Ru7GeSi6 (P4/mmm)

This crystal was built from Co7GeSi6 (P4/mmm; itself made from CoSi by substitution) by replacing Co by Ru.

Method
The geometry is from PBEsol (VASP, 500 eV cutoff) under symmetry constraints. Values from the machine-learned potential MACE-MPA-0 follow a separate relaxation.

Computing times, on virtual CPUs of a shared Intel Xeon server
Method | k-points | One run
PBEsol (VASP) | 11×11×2 | 97 s on 6 CPUs
r2SCAN (VASP) | 11×11×2 | 4.6 min on 8 CPUs
MACE-MPA-0 | n/a | under 1 s on 1 CPU
One run is the wall time to compute the 14-atom cell from scratch, at fixed geometry with those k-points, plus any analysis of its bands, orbitals and charges, which differs between methods.

The density of states is a broadened average over interpolated bands, and can be 20% or more from the value at the Fermi level itself.

Structure
The crystal is tetragonal (P4/mmm). Its primitive cell in POSCAR format:
Ru7GeSi6
1.0
2.9213 0 0
0 2.9213 0
0 0 20.5182
Si Ru Ge
6 7 1
Direct
0.5 0.5 0.8546
0.5 0.5 0.1454
0.5 0.5 0.2873
0.5 0.5 0.4291
0.5 0.5 0.5709
0.5 0.5 0.7127
0 0 0.783
0 0 0.924
0 0 0.076
0 0 0.217
0 0 0.3585
0 0 0.5
0 0 0.6415
0.5 0.5 0

Properties
Property | Method and value
Formation energy (eV/atom) | PBEsol gives −0.652, MACE-MPA-0 gives −0.580
Volume per atom (Å³) | PBEsol gives 12.51, MACE-MPA-0 gives 12.79
Bulk modulus (GPa) | MACE-MPA-0 gives 301
Density of states within 0.4 eV of E_F (states/eV per atom) | PBEsol gives 0.17

It has no band gap in PBEsol.

Stability
At 0 K, MACE-MPA-0 finds no imaginary vibration in a supercell of 56 atoms.